Relaxed structures: YGaO3

In YGaO3, one Y atom in 6 (site 1 of 2) was replaced by Cd or Lu. All runs used one cell of 30 atoms, in which the atoms and the lattice relaxed.

Cd substituting for Y (site 1 of 2) in YGaO3 (P63cm), 1 in 6, spin-polarized, relaxed in r2SCAN (our DFT code):
{"group": "P31m", "cell": {"a": 6.029, "c": 11.69}, "sites": [["Cd", "1a", 0, 0, 0.0064], ["Ga", "3c", 0, 0.3333, 0.2745], ["Ga", "3c", 0, 0.6712, 0.7738], ["O", "1a", 0, 0, 0.2957], ["O", "1a", 0, 0, 0.7906], ["O", "2b", "1/3", "2/3", 0.2586], ["O", "2b", "1/3", "2/3", 0.7565], ["O", "3c", 0, 0.3127, 0.1136], ["O", "3c", 0, 0.3587, 0.4349], ["O", "3c", 0, 0.641, 0.9331], ["O", "3c", 0, 0.6921, 0.6118], ["Y", "1a", 0, 0, 0.4998], ["Y", "2b", "1/3", "2/3", 0.0375], ["Y", "2b", "1/3", "2/3", 0.5405]]}

Cd substituting for Y (site 1 of 2) in YGaO3 (P63cm), 1 in 6, spin-polarized, relaxed in PBEsol (our DFT code):
{"group": "P31m", "cell": {"a": 6.019, "c": 11.658}, "sites": [["Cd", "1a", 0, 0, 0.0058], ["Ga", "3c", 0, 0.3332, 0.2746], ["Ga", "3c", 0, 0.6706, 0.774], ["O", "1a", 0, 0, 0.2968], ["O", "1a", 0, 0, 0.7919], ["O", "2b", "1/3", "2/3", 0.2573], ["O", "2b", "1/3", "2/3", 0.7548], ["O", "3c", 0, 0.3122, 0.1129], ["O", "3c", 0, 0.3592, 0.4358], ["O", "3c", 0, 0.6393, 0.9339], ["O", "3c", 0, 0.6928, 0.611], ["Y", "1a", 0, 0, 0.4998], ["Y", "2b", "1/3", "2/3", 0.0384], ["Y", "2b", "1/3", "2/3", 0.541]]}

Cd substituting for Y (site 1 of 2) in YGaO3 (P63cm), 1 in 6, spin-polarized, relaxed in HSE06 (VASP):
{"group": "P31m", "cell": {"a": 6.027, "c": 11.686}, "sites": [["Cd", "1a", 0, 0, 0.0077], ["Ga", "3c", 0, 0.3337, 0.275], ["Ga", "3c", 0, 0.6718, 0.7733], ["O", "1a", 0, 0, 0.2956], ["O", "1a", 0, 0, 0.79], ["O", "2b", "1/3", "2/3", 0.2588], ["O", "2b", "1/3", "2/3", 0.7567], ["O", "3c", 0, 0.3149, 0.1134], ["O", "3c", 0, 0.3579, 0.4354], ["O", "3c", 0, 0.6412, 0.9334], ["O", "3c", 0, 0.691, 0.611], ["Y", "1a", 0, 0, 0.5005], ["Y", "2b", "1/3", "2/3", 0.0369], ["Y", "2b", "1/3", "2/3", 0.5402]]}

Lu substituting for Y (site 1 of 2) in YGaO3 (P63cm), 1 in 6, relaxed in r2SCAN (our DFT code):
{"group": "P31m", "cell": {"a": 6.034, "c": 11.615}, "sites": [["Ga", "3c", 0, 0.3333, 0.273], ["Ga", "3c", 0, 0.6669, 0.7748], ["Lu", "1a", 0, 0, 0.9997], ["O", "1a", 0, 0, 0.2958], ["O", "1a", 0, 0, 0.797], ["O", "2b", "1/3", "2/3", 0.2548], ["O", "2b", "1/3", "2/3", 0.7576], ["O", "3c", 0, 0.3024, 0.1111], ["O", "3c", 0, 0.36, 0.4344], ["O", "3c", 0, 0.6459, 0.9359], ["O", "3c", 0, 0.6935, 0.6126], ["Y", "1a", 0, 0, 0.4993], ["Y", "2b", "1/3", "2/3", 0.0402], ["Y", "2b", "1/3", "2/3", 0.5408]]}

Lu substituting for Y (site 1 of 2) in YGaO3 (P63cm), 1 in 6, relaxed in PBEsol (our DFT code):
{"group": "P31m", "cell": {"a": 6.019, "c": 11.594}, "sites": [["Ga", "3c", 0, 0.3334, 0.2732], ["Ga", "3c", 0, 0.6668, 0.7748], ["Lu", "1a", 0, 0, 0.9996], ["O", "1a", 0, 0, 0.2967], ["O", "1a", 0, 0, 0.798], ["O", "2b", "1/3", "2/3", 0.2537], ["O", "2b", "1/3", "2/3", 0.7562], ["O", "3c", 0, 0.3023, 0.1105], ["O", "3c", 0, 0.3604, 0.4353], ["O", "3c", 0, 0.645, 0.9367], ["O", "3c", 0, 0.6941, 0.6118], ["Y", "1a", 0, 0, 0.4992], ["Y", "2b", "1/3", "2/3", 0.0407], ["Y", "2b", "1/3", "2/3", 0.5412]]}

Lu substituting for Y (site 1 of 2) in YGaO3 (P63cm), 1 in 6, relaxed in HSE06 (our DFT code):
{"group": "P31m", "cell": {"a": 6.036, "c": 11.59}, "sites": [["Ga", "3c", 0, 0.3335, 0.2732], ["Ga", "3c", 0, 0.6666, 0.7746], ["Lu", "1a", 0, 0, 0.0002], ["O", "1a", 0, 0, 0.2957], ["O", "1a", 0, 0, 0.7966], ["O", "2b", "1/3", "2/3", 0.2554], ["O", "2b", "1/3", "2/3", 0.7576], ["O", "3c", 0, 0.3044, 0.111], ["O", "3c", 0, 0.3589, 0.4348], ["O", "3c", 0, 0.6456, 0.936], ["O", "3c", 0, 0.6924, 0.6121], ["Y", "1a", 0, 0, 0.4998], ["Y", "2b", "1/3", "2/3", 0.0399], ["Y", "2b", "1/3", "2/3", 0.5403]]}
